Relaxed structures: Hf3Rh2Co

The amount of Ir in Hf3Rh2Co was varied, by putting it in place of one Rh atom in cells of 54, 24 and 12 atoms. In each cell the atoms and the lattice relaxed.

Ir substituting for Rh in Hf3Rh2Co (P4/mmm), 12.5% Ir, spin-polarized, relaxed in PBEsol (doubtful: the cells may be in different spin or electronic states, so their differences needn't come from the stated change):
{"group": "I4mm", "cell": {"a": 6.339, "c": 19.481}, "sites": [["Co", "2a", 0, 0, 0.0007], ["Co", "2a", 0, 0, 0.5006], ["Co", "4b", 0, 0.5, 0.4996], ["Hf", "8c", 0.2494, 0.2494, 0.25], ["Hf", "8c", 0.2495, 0.2495, 0.9212], ["Hf", "8c", 0.2498, 0.2498, 0.5789], ["Ir", "2a", 0, 0, 0.3354], ["Rh", "2a", 0, 0, 0.1632], ["Rh", "2a", 0, 0, 0.6653], ["Rh", "2a", 0, 0, 0.8333], ["Rh", "4b", 0, 0.5, 0.1661], ["Rh", "4b", 0, 0.5, 0.335]]}

Ir substituting for Rh in Hf3Rh2Co (P4/mmm), 25% Ir, spin-polarized, relaxed in PBEsol (doubtful):
12
Lattice="-3.1946 3.1946 0 -3.1946 -3.1946 0 3.1946 0 9.6166" pbc="T T T"
Ir -1.597 -1.597 1.627
Rh -1.597 1.597 1.616
Hf -3.195 0 3.284
Hf 0 0 3.284
Co -1.597 -1.597 4.829
Co -1.597 1.597 4.798
Hf -3.195 0 6.332
Hf 0 0 6.332
Rh -1.597 -1.597 8.006
Rh -1.597 1.597 7.976
Hf 0 0 9.615
Hf 3.195 0 9.615
